Computed properties of HfSnS3Se (Pm)

HfSnS3Se was derived from HfZrS3Se (Pm; itself made from HfS2 by substitution) by replacing Zr by Sn.

We optimised the atoms and lattice with plane-wave r2SCAN+D3(BJ) in VASP, keeping the symmetry. For comparison we relaxed it with the hybrid HSE06+D3(BJ) (VASP) and rev-vdW-DF2 (VASP).

Computing times, on virtual CPUs of a shared Intel Xeon server
Method | k-points | One run
r2SCAN+D3(BJ) (VASP) | 6×10×6 | 6.1 min on 1 CPU
rev-vdW-DF2 (VASP) | 6×10×6 | 2.8 min on 1 CPU
r2SCAN+rVV10 (VASP) | 6×10×6 | 5.9 min on 2 CPUs
Hartree-Fock (VASP) | 4×6×3 | 5 min on 16 CPUs
HSE06+D3(BJ) (VASP) | 3×4×3 | 2.1 min on 16 CPUs
One run is the wall time to compute the 6-atom cell from scratch, at fixed geometry with those k-points, plus any analysis of its bands, orbitals and charges, which differs between methods. Semilocal runs correct the energies, forces and stresses of HSE06+D3(BJ) (VASP) for a coarse k-mesh, and a single run's time leaves them out.

The formation energy's elemental references include the S8 molecule. HSE06+D3(BJ) (VASP): In tests on layered crystals, this functional made a layer's own lattice about 1% too small, and put the layers about 3% too close. The HSE06+D3(BJ) k-mesh is coarse, which can put its gap about 0.05 eV off.

Monoclinic, Pm (No. 6), with a = 6.017 Å, b = 3.668 Å, c = 6.409 Å, β = 91.2°
S 1a (0.240, 0, 0.164), 1b (0.247, 1/2, 0.668), 1a (0.764, 0, 0.822)
Se 1b (0.738, 1/2, 0.341)
Sn 1b (0.990, 1/2, 0.003)
Hf 1a (0.020, 0, 0.502)

Hf has 4 S at 2.51 to 2.59 and 2 Se at 2.69 Å; Sn has 5 S at 2.55 to 2.67 and 1 Se at 2.67 Å.

Property | r2SCAN+D3(BJ) | HSE06+D3(BJ) | rev-vdW-DF2
Band gap (eV) | 0.16 | 0.56 | 0.00
Formation energy (eV/atom) | −1.110 | −1.106 | −0.983
Volume per atom (Å³) | 23.57 | 22.17 | 23.58
Bulk modulus (GPa) | 35 | n/a | 33
Harmonic-mean electron mass (m_e) | n/a | 0.369 | n/a
Harmonic-mean hole mass (m_e) | n/a | 0.49 | n/a

Hartree-Fock typically makes a semiconductor's gap 5.9 eV too wide. Hartree-Fock in the program VASP disagrees on the band gap, giving 6.48 eV. VdW-DF2 in the program VASP disagrees on the volume per atom, giving 26.89 Å³.

At 0 K, rev-vdW-DF2 finds no imaginary vibration at the zone centre.